Relaxed structures: In4AlAs4Sb

In In4AlAs4Sb, every As atom was replaced by N or P. Each began in the structure of In4AlAs4Sb, and the atoms and the lattice relaxed within its symmetry.

In4AlAs4Sb (R3m), relaxed in optB88-vdW (CP2K):
{"group": "R3m", "cell": {"a": 4.403, "c": 53.721}, "sites": [["Al", "3a", 0, 0, 0.1529], ["As", "3a", 0, 0, 0.1992], ["As", "3a", 0, 0, 0.3993], ["As", "3a", 0, 0, 0.5993], ["As", "3a", 0, 0, 0.9993], ["In", "3a", 0, 0, 0.3492], ["In", "3a", 0, 0, 0.5493], ["In", "3a", 0, 0, 0.7494], ["In", "3a", 0, 0, 0.9492], ["Sb", "3a", 0, 0, 0.8031]]}

In4AlN4Sb (R3m), relaxed in r2SCAN (our DFT code):
{"group": "R3m", "cell": {"a": 3.642, "c": 46.272}, "sites": [["Al", "3a", 0, 0, 0.1666], ["In", "3a", 0, 0, 0.3438], ["In", "3a", 0, 0, 0.5552], ["In", "3a", 0, 0, 0.7381], ["In", "3a", 0, 0, 0.9496], ["N", "3a", 0, 0, 0.2062], ["N", "3a", 0, 0, 0.3915], ["N", "3a", 0, 0, 0.6015], ["N", "3a", 0, 0, 0.9965], ["Sb", "3a", 0, 0, 0.801]]}

In4AlN4Sb (R3m), relaxed in PBEsol (our DFT code):
{"group": "R3m", "cell": {"a": 3.614, "c": 46.574}, "sites": [["Al", "3a", 0, 0, 0.8326], ["In", "3a", 0, 0, 0.0503], ["In", "3a", 0, 0, 0.2625], ["In", "3a", 0, 0, 0.4443], ["In", "3a", 0, 0, 0.6564], ["N", "3a", 0, 0, 0.0038], ["N", "3a", 0, 0, 0.3984], ["N", "3a", 0, 0, 0.6091], ["N", "3a", 0, 0, 0.7932], ["Sb", "3a", 0, 0, 0.1995]]}

In4AlN4Sb (R3m), relaxed in optB88-vdW (CP2K):
{"group": "R3m", "cell": {"a": 3.697, "c": 46.975}, "sites": [["Al", "3a", 0, 0, 0.1667], ["In", "3a", 0, 0, 0.3437], ["In", "3a", 0, 0, 0.5552], ["In", "3a", 0, 0, 0.738], ["In", "3a", 0, 0, 0.9495], ["N", "3a", 0, 0, 0.206], ["N", "3a", 0, 0, 0.3915], ["N", "3a", 0, 0, 0.6014], ["N", "3a", 0, 0, 0.9964], ["Sb", "3a", 0, 0, 0.8016]]}

In4AlP4Sb (R3m), relaxed in r2SCAN (our DFT code):
{"group": "R3m", "cell": {"a": 4.217, "c": 51.487}, "sites": [["Al", "3a", 0, 0, 0.8454], ["In", "3a", 0, 0, 0.0508], ["In", "3a", 0, 0, 0.2522], ["In", "3a", 0, 0, 0.4499], ["In", "3a", 0, 0, 0.6516], ["P", "3a", 0, 0, 0.0011], ["P", "3a", 0, 0, 0.4003], ["P", "3a", 0, 0, 0.6019], ["P", "3a", 0, 0, 0.7995], ["Sb", "3a", 0, 0, 0.1974]]}

In4AlP4Sb (R3m), relaxed in PBEsol (our DFT code):
{"group": "R3m", "cell": {"a": 4.199, "c": 51.252}, "sites": [["Al", "3a", 0, 0, 0.1547], ["In", "3a", 0, 0, 0.3484], ["In", "3a", 0, 0, 0.5501], ["In", "3a", 0, 0, 0.7476], ["In", "3a", 0, 0, 0.9492], ["P", "3a", 0, 0, 0.2007], ["P", "3a", 0, 0, 0.3981], ["P", "3a", 0, 0, 0.5998], ["P", "3a", 0, 0, 0.9989], ["Sb", "3a", 0, 0, 0.8024]]}

In4AlP4Sb (R3m), relaxed in optB88-vdW (CP2K):
{"group": "R3m", "cell": {"a": 4.269, "c": 52.074}, "sites": [["Al", "3a", 0, 0, 0.1547], ["In", "3a", 0, 0, 0.3484], ["In", "3a", 0, 0, 0.55], ["In", "3a", 0, 0, 0.7479], ["In", "3a", 0, 0, 0.9492], ["P", "3a", 0, 0, 0.2002], ["P", "3a", 0, 0, 0.3982], ["P", "3a", 0, 0, 0.5996], ["P", "3a", 0, 0, 0.9989], ["Sb", "3a", 0, 0, 0.803]]}

In4AlP4Sb (R3m), held on the lattice of In4AlAs4Sb, relaxed in r2SCAN (our DFT code):
{"group": "R3m", "cell": {"a": 4.332, "c": 52.887}, "sites": [["Al", "3a", 0, 0, 0.1547], ["In", "3a", 0, 0, 0.3484], ["In", "3a", 0, 0, 0.5501], ["In", "3a", 0, 0, 0.7478], ["In", "3a", 0, 0, 0.9492], ["P", "3a", 0, 0, 0.2004], ["P", "3a", 0, 0, 0.398], ["P", "3a", 0, 0, 0.5996], ["P", "3a", 0, 0, 0.9988], ["Sb", "3a", 0, 0, 0.8029]]}

In4AlP4Sb (R3m), held on the lattice of In4AlAs4Sb, relaxed in PBEsol (our DFT code):
{"group": "R3m", "cell": {"a": 4.319, "c": 52.672}, "sites": [["Al", "3a", 0, 0, 0.8452], ["In", "3a", 0, 0, 0.0508], ["In", "3a", 0, 0, 0.2524], ["In", "3a", 0, 0, 0.4498], ["In", "3a", 0, 0, 0.6517], ["P", "3a", 0, 0, 0.0012], ["P", "3a", 0, 0, 0.4003], ["P", "3a", 0, 0, 0.602], ["P", "3a", 0, 0, 0.7994], ["Sb", "3a", 0, 0, 0.1973]]}

In4AlP4Sb (R3m), held on the lattice of In4AlAs4Sb, relaxed in optB88-vdW (CP2K):
{"group": "R3m", "cell": {"a": 4.403, "c": 53.725}, "sites": [["Al", "3a", 0, 0, 0.155], ["In", "3a", 0, 0, 0.3483], ["In", "3a", 0, 0, 0.55], ["In", "3a", 0, 0, 0.7478], ["In", "3a", 0, 0, 0.9491], ["P", "3a", 0, 0, 0.2002], ["P", "3a", 0, 0, 0.398], ["P", "3a", 0, 0, 0.5995], ["P", "3a", 0, 0, 0.9988], ["Sb", "3a", 0, 0, 0.8033]]}
